CsRb2CrO3 (P213)

The starting structure is that of Rb3BiO3 (P213), with Bi replaced by Cr, and the Rb on one of its sites replaced by Cs.

VASP relaxed the atoms and the lattice in PBE+U, with PBE PAW potentials (O, Cr_pv, Rb_sv, Cs_sv), a 520 eV cutoff, Gaussian smearing of 0.05 eV, U = 3.7 eV on Cr d and 3×3×3 k-points along the computed cell's own vectors. r2SCAN was run once at that geometry, with no U, from the same starting spins. Its potential for Cr has the 3p shell in the core. The spins are collinear and spin–orbit coupling is left out, so no moment has an orbital part. An atom's moment is the part within a sphere round it, so the atoms' moments needn't add up to the cell's. In a test, such moments on V to Ni lay typically 0.2 to 0.4 μB from measured ordered moments. In a test, a search of spin orders like the one below ended with antiparallel spins for three in four known antiferromagnets, and with parallel ones for seven in eight ferromagnets.

Computing times, on virtual CPUs of a shared Intel Xeon server
Method | k-points | Work | Runs | Total CPU time
PBE+U (VASP) | 3×3×3 | 1 cell of 28 atoms, relaxed | 4 | 1.9 h
r2SCAN (VASP) | 3×3×3 | 1 cell of 28 atoms, fixed geometry | 1 | 59 min
A total includes any relaxation, mostly from another method's geometry, and further runs for band edges, spin states, other properties or references, whose cells and meshes can differ.

The PBE+U formation energy is against the pure elements, each relaxed by the same method but with no U on Cr. It includes the fitted corrections of Wang et al. (2021) that the Materials Project uses: −0.687 eV for each O and −1.999 eV for each Cr. In a test on known compounds, such values lay typically 0.05 eV per atom from measured enthalpies, and over 0.18 in one case of ten. It doesn't show whether the crystal is stable against other compounds.

The crystal is cubic, P213 (No. 198), with a = 8.941 Å. These and the sites are of the conventional cell, and the computed one has 28 atoms.

Element | Site | Position | Spin moment in PBE+U (μB) | Spin moment in r2SCAN (μB)
O | 12b | 0.0070, 0.2006, 0.4288 | −0.05 | −0.03
Cr | 4a | 0.4755, 0.4755, 0.4755 | 2.84 | 2.69
Rb | 4a | 0.2658, 0.2658, 0.2658 | 0.01 | 0.01
Rb | 4a | 0.2103, 0.2897, 0.7103 | 0.00 | 0.00
Cs | 4a | 0.0302, 0.0302, 0.0302 | 0.00 | 0.01

Property | Method and value
Net spin moment of the 28-atom cell | PBE+U gives 12.00 μB, r2SCAN gives 12.01 μB
Formation energy | PBE+U gives −1.703 eV/atom
Volume | PBE+U gives 25.52 Å³ per atom

In PBE+U the state given has parallel spins, and a gap at the computed k-points. Its spins started with sizes of 4 μB on Cr. The crystal was first relaxed from a start with parallel spins, and two other patterns of signs were then tried at that geometry. The first state is the one given. The nearest other had antiparallel spins that cancel, and lay within 1 meV per atom of Cr of it, above or below. So small a difference leaves the true order open. The relaxation kept the symmetry of the atoms and their starting spins. Any distortions of under 0.02 Å were then averaged out.